Relaxed structures: Mo2CuAl9

One point defect at a time was put into Mo2CuAl9: Cu-on-Mo antisite (next to 12 Al); Cu-on-Mo antisite (next to 9 Al and 3 Cu); C interstitial. The perfect cell has 36 atoms. Its lattice was held, and the atoms relaxed.

Mo2CuAl9 (P312), relaxed in r2SCAN+rVV10:
{"group": "P312", "cell": {"a": 4.852, "c": 8.707}, "sites": [["Al", "1a", 0, 0, 0], ["Al", "1b", 0, 0, 0.5], ["Al", "1e", "2/3", "1/3", 0], ["Al", "6l", 0.0089, 0.3405, 0.2561], ["Cu", "1d", "1/3", "2/3", 0.5], ["Mo", "1c", "1/3", "2/3", 0], ["Mo", "1f", "2/3", "1/3", 0.5]]}

A neutral Cu-on-Mo antisite (next to 12 Al) in Mo2CuAl9 (P312), 36-atom cell, relaxed in r2SCAN:
{"group": "R32", "cell": {"a": 8.421, "c": 26.146}, "sites": [["Al", "9d", 0, 0.3422, 0], ["Al", "9d", 0, 0.6643, 0], ["Al", "9e", 0, 0.6698, 0.5], ["Al", "18f", 0.1063, 0.2168, 0.5815], ["Al", "18f", 0.1071, 0.2143, 0.2464], ["Al", "18f", 0.1084, 0.8909, 0.9142], ["Cu", "3a", 0, 0, 0], ["Cu", "3b", 0, 0, 0.5], ["Cu", "6c", 0, 0, 0.1638], ["Mo", "6c", 0, 0, 0.3324], ["Mo", "9e", 0, 0.3333, 0.5]]}

A neutral Cu-on-Mo antisite (next to 12 Al) in Mo2CuAl9 (P312), 36-atom cell, relaxed in PBEsol:
{"group": "R32", "cell": {"a": 8.428, "c": 26.096}, "sites": [["Al", "9d", 0, 0.3427, 0], ["Al", "9d", 0, 0.6641, 0], ["Al", "9e", 0, 0.6699, 0.5], ["Al", "18f", 0.1054, 0.2164, 0.5814], ["Al", "18f", 0.106, 0.2138, 0.2463], ["Al", "18f", 0.1084, 0.2172, 0.9141], ["Cu", "3a", 0, 0, 0], ["Cu", "3b", 0, 0, 0.5], ["Cu", "6c", 0, 0, 0.1639], ["Mo", "6c", 0, 0, 0.3325], ["Mo", "9e", 0, 0.333, 0.5]]}

A neutral Cu-on-Mo antisite (next to 12 Al) in Mo2CuAl9 (P312), 36-atom cell, relaxed in r2SCAN+rVV10:
{"group": "R32", "cell": {"a": 8.404, "c": 26.122}, "sites": [["Al", "9d", 0, 0.342, 0], ["Al", "9d", 0, 0.6643, 0], ["Al", "9e", 0, 0.6696, 0.5], ["Al", "18f", 0.1065, 0.2167, 0.5814], ["Al", "18f", 0.107, 0.8928, 0.2464], ["Al", "18f", 0.1084, 0.8909, 0.9142], ["Cu", "3a", 0, 0, 0], ["Cu", "3b", 0, 0, 0.5], ["Cu", "6c", 0, 0, 0.1639], ["Mo", "6c", 0, 0, 0.3325], ["Mo", "9e", 0, 0.3331, 0.5]]}

A neutral Cu-on-Mo antisite (next to 9 Al and 3 Cu) in Mo2CuAl9 (P312), 36-atom cell, relaxed in r2SCAN:
{"group": "R32", "cell": {"a": 8.421, "c": 26.146}, "sites": [["Al", "3a", 0, 0, 0], ["Al", "6c", 0, 0, 0.3342], ["Al", "9d", 0, 0.3322, 0], ["Al", "9e", 0, 0.3438, 0.5], ["Al", "18f", 0.1041, 0.8788, 0.9144], ["Al", "18f", 0.1077, 0.8832, 0.248], ["Al", "18f", 0.1087, 0.8852, 0.5816], ["Cu", "3b", 0, 0, 0.5], ["Cu", "9e", 0, 0.6798, 0.5], ["Mo", "6c", 0, 0, 0.1666], ["Mo", "9d", 0, 0.6686, 0]]}

A neutral Cu-on-Mo antisite (next to 9 Al and 3 Cu) in Mo2CuAl9 (P312), 36-atom cell, relaxed in PBEsol:
{"group": "R32", "cell": {"a": 8.428, "c": 26.096}, "sites": [["Al", "3a", 0, 0, 0], ["Al", "6c", 0, 0, 0.3342], ["Al", "9d", 0, 0.3322, 0], ["Al", "9e", 0, 0.3453, 0.5], ["Al", "18f", 0.1026, 0.878, 0.9144], ["Al", "18f", 0.107, 0.8826, 0.2479], ["Al", "18f", 0.1083, 0.8852, 0.5815], ["Cu", "3b", 0, 0, 0.5], ["Cu", "9e", 0, 0.6798, 0.5], ["Mo", "6c", 0, 0, 0.1665], ["Mo", "9d", 0, 0.6687, 0]]}

A neutral Cu-on-Mo antisite (next to 9 Al and 3 Cu) in Mo2CuAl9 (P312), 36-atom cell, relaxed in r2SCAN+rVV10:
{"group": "R32", "cell": {"a": 8.404, "c": 26.122}, "sites": [["Al", "3a", 0, 0, 0], ["Al", "6c", 0, 0, 0.3341], ["Al", "9d", 0, 0.3323, 0], ["Al", "9e", 0, 0.3441, 0.5], ["Al", "18f", 0.1045, 0.879, 0.9144], ["Al", "18f", 0.1078, 0.8833, 0.248], ["Al", "18f", 0.1091, 0.8852, 0.5815], ["Cu", "3b", 0, 0, 0.5], ["Cu", "9e", 0, 0.6798, 0.5], ["Mo", "6c", 0, 0, 0.1666], ["Mo", "9d", 0, 0.6683, 0]]}

A neutral C interstitial in Mo2CuAl9 (P312), 36-atom cell, relaxed in r2SCAN:
37
Lattice="-7.2932 4.2107 0 0 8.4214 0 2.4311 -4.2107 -8.7152" pbc="T T T"
Al -0.04 -0.019 -8.697
Al -2.484 1.402 -8.713
Al -3.32 5.658 -6.556
Al 1.608 -2.81 -6.514
Al -0.917 -1.442 -6.477
Al 1.589 -0.062 -6.519
Al -3.27 -0.048 -6.515
Al -0.831 1.414 -6.506
Al -3.332 2.823 -6.543
Al 1.534 2.769 -6.5
Al -0.789 4.144 -6.515
Al -2.363 4.476 -4.461
Al -0.04 -0.026 -4.374
Mo -2.504 1.425 -4.407
Cu -0.009 2.733 -4.376
Cu -5.042 2.756 -4.439
Mo -4.888 5.569 -4.398
Mo -0.009 5.562 -4.361
Cu -2.48 7.038 -4.375
Al -4.91 8.337 -4.387
C -3.329 3.01 -3.478
Al -1.588 2.855 -2.279
Al -6.541 5.627 -2.257
Al -4.027 6.983 -2.262
Al -6.521 8.36 -2.251
Al -4.135 4.229 -2.161
Al -1.622 5.715 -2.226
Al -1.706 8.423 -2.25
Al -4.14 9.879 -2.242
Al -6.518 11.226 -2.22
Mo -0.045 2.789 -0.039
Al -0.044 5.597 -0.024
Mo -2.48 7.001 -0.014
Al -4.885 8.403 -0.049
Al -0.053 8.408 -0.008
Al -2.479 9.822 -0.04
Mo -4.911 11.207 -0.012

A neutral C interstitial in Mo2CuAl9 (P312), 36-atom cell, relaxed in PBEsol:
37
Lattice="-7.2987 4.2139 0 0 8.4278 0 2.4329 -4.2139 -8.6985" pbc="T T T"
Al -0.041 -0.019 -8.679
Al -2.488 1.405 -8.695
Al 1.608 -2.807 -6.5
Al -0.923 -1.448 -6.463
Al 1.594 -0.066 -6.504
Al -3.268 -0.045 -6.502
Al -0.834 1.422 -6.491
Al -3.338 2.826 -6.518
Al 1.532 2.763 -6.487
Al -0.78 4.145 -6.498
Al -3.33 5.67 -6.544
Al -2.36 4.493 -4.454
Al -0.042 -0.026 -4.366
Mo -2.5 1.42 -4.397
Cu -0.009 2.744 -4.367
Cu -5.036 2.756 -4.425
Mo -4.895 5.567 -4.39
Mo -0.007 5.576 -4.353
Cu -2.491 7.046 -4.367
Al -4.915 8.344 -4.377
C -3.325 3.015 -3.484
Al -1.587 2.85 -2.277
Al -6.546 5.637 -2.258
Al -4.027 6.978 -2.26
Al -4.149 4.226 -2.158
Al -1.618 5.726 -2.222
Al -6.534 8.367 -2.249
Al -1.714 8.428 -2.247
Al -4.138 9.888 -2.237
Al -6.513 11.229 -2.221
Mo -0.046 2.79 -0.04
Al -0.045 5.599 -0.025
Mo -2.483 7.006 -0.015
Al -4.889 8.408 -0.046
Al -0.053 8.412 -0.01
Al -2.482 9.829 -0.04
Mo -4.914 11.214 -0.011

A neutral C interstitial in Mo2CuAl9 (P312), 36-atom cell, relaxed in r2SCAN+rVV10:
37
Lattice="-7.2784 4.2022 0 0 8.4044 0 2.4261 -4.2022 -8.7073" pbc="T T T"
Al -0.037 -0.019 -8.687
Al -2.482 1.399 -8.702
Al -3.312 5.645 -6.552
Al 1.61 -2.809 -6.507
Al -0.912 -1.441 -6.472
Al 1.583 -0.064 -6.512
Al -3.263 -0.048 -6.506
Al -0.832 1.409 -6.499
Al -3.324 2.82 -6.535
Al 1.532 2.76 -6.491
Al -0.786 4.133 -6.511
Al -2.349 4.474 -4.461
Al -0.045 -0.027 -4.37
Mo -2.503 1.426 -4.403
Cu -5.036 2.747 -4.434
Cu -0.011 2.722 -4.372
Mo -4.873 5.547 -4.392
Mo -0.004 5.549 -4.357
Cu -2.474 7.028 -4.371
Al -4.9 8.315 -4.382
C -3.331 3.023 -3.485
Al -1.589 2.852 -2.28
Al -6.53 5.614 -2.256
Al -4.019 6.97 -2.26
Al -1.617 5.706 -2.225
Al -6.507 8.342 -2.249
Al -1.705 8.412 -2.248
Al -4.133 9.861 -2.243
Al -6.505 11.206 -2.22
Al -4.126 4.227 -2.147
Al -4.874 8.386 -0.051
Mo -0.045 2.783 -0.039
Al -0.044 5.585 -0.024
Mo -2.473 6.985 -0.015
Al -0.052 8.39 -0.006
Al -2.474 9.801 -0.04
Mo -4.9 11.182 -0.013
